Relaxed structures: TiAu4

Films of TiAu4 with (110) faces were cut to different thicknesses. Each has the bulk's composition, and bare surfaces. Indices refer to the conventional cell of the ordered crystal (I4/m). On the cubic axes of the simpler crystal in which Ti and Au aren't told apart, (110) is of the type {210}. The in-plane lattice was held at the bulk's, and all atoms relaxed.

The (110) surface of TiAu4 (I4/m), 4.5 Å film, relaxed in LDA (VASP):
5
Lattice="4.9449 0.0003 0 -1.5607 3.6051 0 0 0 16.6265" pbc="T T F"
Au 0.678 0.294 6.665
Au 1.649 2.854 7.319
Ti -0.78 1.803 8.313
Au 1.735 0.751 9.307
Au 2.706 3.312 9.961

The (110) surface of TiAu4 (I4/m), 9.1 Å film, relaxed in LDA (VASP):
10
Lattice="4.9449 0.0003 0 -1.5607 3.6051 0 0 0 21.1643" pbc="T T F"
Au 0.664 0.287 6.606
Au 1.66 2.859 7.392
Ti 4.099 1.775 8.244
Au 1.655 0.716 9.206
Au 2.592 3.262 10.107
Au 0.012 2.146 11.057
Au 2.51 1.086 11.958
Ti 0.065 0.028 12.92
Au 0.944 2.549 13.773
Au 3.501 1.515 14.558

The (110) surface of TiAu4 (I4/m), 13.6 Å film, relaxed in LDA (VASP):
15
Lattice="4.9449 0.0003 0 -1.5607 3.6051 0 0 0 25.7021" pbc="T T F"
Au 0.668 0.289 6.606
Au 1.66 2.859 7.395
Ti 4.102 1.776 8.235
Au 1.66 0.719 9.218
Au 2.583 3.259 10.1
Au 0 2.14 11.029
Au 2.512 1.088 12.003
Ti 0 0 12.851
Au 0.872 2.518 13.699
Au 3.384 1.465 14.674
Au 0.801 0.347 15.602
Au 1.724 2.887 16.484
Ti -0.718 1.83 17.467
Au 1.724 0.746 18.307
Au 2.716 3.316 19.096
